Relaxed structures: PbGa2O4

In PbGa2O4, every Pb atom was replaced by Sr, Sn or Ba. Each began in the structure of PbGa2O4, and the atoms and the lattice relaxed within its symmetry.

PbGa2O4 (Cc), relaxed in PBEsol (Quantum ESPRESSO):
{"group": "Cc", "cell": {"a": 5.254, "b": 9.373, "c": 8.563, "beta": 90.01}, "sites": [["Ga", "4a", 0.4631, 0.1737, 0.5585], ["Ga", "4a", 0.4631, 0.1728, 0.9541], ["O", "4a", 0.3121, 0.3182, 0.0677], ["O", "4a", 0.3122, 0.3196, 0.4456], ["O", "4a", 0.3185, 0.193, 0.7564], ["O", "4a", 0.3191, 0.0006, 0.5059], ["Pb", "4a", 0.0027, 0.0256, 0.7557]]}

SnGa2O4 (Ama2), relaxed in PBEsol (Quantum ESPRESSO):
{"group": "Ama2", "cell": {"a": 8.441, "b": 9.488, "c": 5.174}, "sites": [["Ga", "8c", 0.0512, 0.3289, 0.965], ["O", "4a", 0, 0, 0.3219], ["O", "4b", 0.25, 0.3118, 0.8055], ["O", "8c", 0.0689, 0.3144, 0.3188], ["Sn", "4b", 0.25, 0.459, 0.4958]]}

BaGa2O4 (Cc), held on the lattice of PbGa2O4, relaxed in PBEsol (Quantum ESPRESSO):
{"group": "Cc", "cell": {"a": 5.254, "b": 9.373, "c": 8.563, "beta": 90.0}, "sites": [["Ba", "4a", 0.4857, 0.4903, 0.7556], ["Ga", "4a", 0.4613, 0.1736, 0.5576], ["Ga", "4a", 0.4614, 0.1722, 0.9548], ["O", "4a", 0.3102, 0.3255, 0.0532], ["O", "4a", 0.3103, 0.3281, 0.461], ["O", "4a", 0.3188, 0.001, 0.5052], ["O", "4a", 0.343, 0.2053, 0.7564]]}
